Relaxed structures: Co

The outermost plane of Co on both faces of a (110) film of Co was replaced by Fe, Cu or Ir. The film has 7 atoms in its cell. They relaxed, at the in-plane lattice that an earlier step gave it.

A (110) film of Co, about 9 Å thick, with Cu for the outermost Co, spin-polarized, relaxed in PBEsol (VASP):
7
Lattice="2.4481 0 0 0 3.4621 0 0 0 20.121" pbc="T T F"
Cu 1.224 1.731 6.368
Co 0 0 7.641
Co 1.224 1.731 8.851
Co 0 0 10.06
Co 1.224 1.731 11.27
Co 0 0 12.48
Cu 1.224 1.731 13.753

A (110) film of Co, about 9 Å thick, with Ir for the outermost Co, spin-polarized, relaxed in PBEsol (VASP):
7
Lattice="2.4481 0 0 0 3.4621 0 0 0 20.121" pbc="T T F"
Ir 1.224 1.731 6.311
Co 0 0 7.592
Co 1.224 1.731 8.841
Co 0 0 10.06
Co 1.224 1.731 11.28
Co 0 0 12.529
Ir 1.224 1.731 13.81
